Computed properties of Zn3CdAl4As4O4 (P1)

Zn3CdAl4As4O4 was modelled from ZnAlNO (Pca21) by replacing N by As, then replacing 25% of the Zn by Cd in an ordered pattern.

Method
Our DFT code relaxed the cell in HSE06, with our DFT code's soft PAW datasets, plane waves to 420 eV, Gaussian smearing of 0.02 eV, and energies, forces and stresses corrected to twice the k-points along each axis by r2SCAN's change. That geometry also served for G0W0@r2SCAN (VASP).

Computing times, on virtual CPUs of a shared AMD EPYC server
Method | k-points | One run
HSE06 (our DFT code) | 3×3×3 | 85 s on 2 CPUs
r2SCAN (our DFT code) | 4×4×4 | 2.3 min on 1 CPU
r2SCAN+rVV10 (our DFT code) | 4×4×4 | 90 s on 1 CPU
G0W0@r2SCAN (VASP) | 2×2×2 | not given
evGW@r2SCAN (VASP) | 2×2×2 | not given
One run is the wall time to compute the 16-atom cell from scratch, at fixed geometry with those k-points, plus any analysis of its bands, orbitals and charges, which differs between methods. Semilocal runs correct the energies, forces and stresses of HSE06 (our DFT code) for a coarse k-mesh, and a single run's time leaves them out.

The G0W0@r2SCAN gap is rough, as its basis and k-mesh aren't fully converged. The HSE06 k-mesh is coarse, which can put its gap about 0.05 eV off.

Structure
The crystal is triclinic (P1). Its primitive cell in extended XYZ format, in Å:
16
Lattice="6.3316 0.0806 -0.0432 0.0937 7.1104 0.1162 -0.0416 0.0963 6.0783" pbc="T T T"
As 0.553 4.664 2.249
As 5.78 2.73 5.258
As 2.61 4.754 5.277
As 3.711 2.607 2.222
O 0.549 0.866 2.658
O 5.717 6.373 5.414
O 2.774 0.965 5.403
O 3.744 6.376 2.444
Al 0.269 4.813 5.918
Al 6.057 2.516 2.882
Al 2.909 4.84 2.863
Al 3.467 2.543 5.886
Cd 0.752 0.649 0.361
Zn 5.679 6.493 3.362
Zn 2.521 0.823 3.334
Zn 3.933 6.393 0.292

Stability
At 0 K, HSE06 finds no imaginary vibration at the zone centre.

Properties
Method | Band gap (eV) | Formation energy (eV/atom) | Volume per atom (Å³)
HSE06 | 1.33 | −1.076 | 17.09
G0W0@r2SCAN | 1.48 | n/a | n/a

In HSE06 the gap is indirect. evGW@r2SCAN tends to overestimate gaps. The self-consistent evGW@r2SCAN in the program VASP gives a band gap of 1.64 eV. PBEsol in our DFT code disagrees on the band gap, giving 0.48 eV. BLYP in the program VASP disagrees on the band gap, giving 0.55 eV. The machine-learned potential MACE-MPA-0+D3(BJ) has no result, as it relaxes the crystal to another structure.